Relaxed structures: CuAlTe2

In CuAlTe2, every Te atom was replaced by S or Se. Each began in the structure of CuAlTe2, and the atoms and the lattice relaxed within its symmetry.

CuAlTe2 (Amm2), unstable to distortion according to a learned potential, relaxed in rev-vdW-DF2 (VASP):
{"group": "Amm2", "cell": {"a": 3.801, "b": 3.791, "c": 13.969}, "sites": [["Al", "2a", 0, 0, 0.1839], ["Cu", "2b", 0.5, 0, 0.8217], ["Te", "2a", 0, 0, 0.3727], ["Te", "2b", 0.5, 0, 0.6217]]}

CuAlTe2 (Amm2), unstable to distortion according to a learned potential, relaxed in LDA (CP2K):
{"group": "Amm2", "cell": {"a": 3.735, "b": 3.73, "c": 13.909}, "sites": [["Al", "2a", 0, 0, 0.1857], ["Cu", "2b", 0.5, 0, 0.8186], ["Te", "2a", 0, 0, 0.3724], ["Te", "2b", 0.5, 0, 0.6232]]}

CuAlS2 (Amm2), relaxed in rev-vdW-DF2 (VASP):
{"group": "Amm2", "cell": {"a": 3.356, "b": 3.347, "c": 12.437}, "sites": [["Al", "2a", 0, 0, 0.1702], ["Cu", "2b", 0.5, 0, 0.8591], ["S", "2a", 0, 0, 0.3542], ["S", "2b", 0.5, 0, 0.6165]]}

CuAlS2 (Amm2), relaxed in LDA (CP2K):
{"group": "Amm2", "cell": {"a": 3.302, "b": 3.295, "c": 12.216}, "sites": [["Al", "2a", 0, 0, 0.1726], ["Cu", "2b", 0.5, 0, 0.8511], ["S", "2a", 0, 0, 0.3572], ["S", "2b", 0.5, 0, 0.6191]]}

CuAlSe2 (Amm2), relaxed in rev-vdW-DF2 (VASP):
{"group": "Amm2", "cell": {"a": 3.543, "b": 3.541, "c": 12.994}, "sites": [["Al", "2a", 0, 0, 0.1777], ["Cu", "2b", 0.5, 0, 0.8372], ["Se", "2a", 0, 0, 0.3646], ["Se", "2b", 0.5, 0, 0.6206]]}

CuAlSe2 (Amm2), relaxed in LDA (CP2K):
{"group": "Amm2", "cell": {"a": 3.471, "b": 3.473, "c": 12.884}, "sites": [["Al", "2a", 0, 0, 0.8177], ["Cu", "2b", 0.5, 0, 0.1724], ["Se", "2a", 0, 0, 0.6327], ["Se", "2b", 0.5, 0, 0.3772]]}
